Triclinic TaNbS5 from first principles

This crystal was modelled from Ta2O5 (Cm) by replacing 50% of the Ta by Nb in an ordered pattern, then replacing O by S.

How was it computed?
The geometry is from r2SCAN (our DFT code, 500 eV cutoff). Values from PBEsol (our DFT code) follow a separate relaxation.

Computing times, on virtual CPUs of a shared Intel Xeon (Granite Rapids) server
Method | k-points | One run
r2SCAN (our DFT code) | 3×3×3 | 2.2 min on 4 CPUs
r2SCAN (VASP) | 3×3×3 | not given
PBEsol (our DFT code) | 3×3×3 | 2.5 min on 2 CPUs
r2SCAN+D3(BJ)-ATM (our DFT code) | 3×3×3 | 2.9 min on 2 CPUs
One run is the wall time to compute the 21-atom cell from scratch, at fixed geometry with those k-points, plus any analysis of its bands, orbitals and charges, which differs between methods.

The formation energy's elemental references include the S8 molecule.

Where are the atoms?
Triclinic, P1 (No. 1), with a = 8.542 Å, b = 8.586 Å, c = 8.796 Å, α = 116.3°, β = 119.0°, γ = 90.0°
S (0.023, 0.890, 0.044), (0.171, 0.681, 0.341), (0.359, 0.347, 0.264), (0.108, 0.042, 0.669), (0.416, 0.957, 0.266), (0.297, 0.295, 0.596), (0.190, 0.716, 0.767), (0.517, 0.131, 0.034), (0.721, 0.701, 0.442), (0.560, 0.043, 0.667), (0.851, 0.956, 0.268), (0.575, 0.715, 0.764), (0.905, 0.346, 0.264), (0.810, 0.351, 0.620), (0.950, 0.158, 0.899)
Ta (0.218, 0.032, 0.981), (0.200, 0.969, 0.398), (0.681, 0.406, 0.362)
Nb (0.760, 0.028, 0.976), (0.273, 0.541, 0.549), (0.765, 0.015, 0.526)

What does the calculation predict?
Method | Band gap (eV) | Formation energy (eV/atom) | Volume per atom (Å³)
r2SCAN | 0.55 | −0.881 | 23.17
PBEsol | 0.32 | −0.759 | 22.44

In r2SCAN the gap is indirect; the valence edge is mainly S p; the conduction edge is mainly Nb d and Ta d.

What is known of its stability?
At 0 K, the machine-learned potential MACE-MPA-0+D3(BJ) finds no imaginary vibration at the zone centre.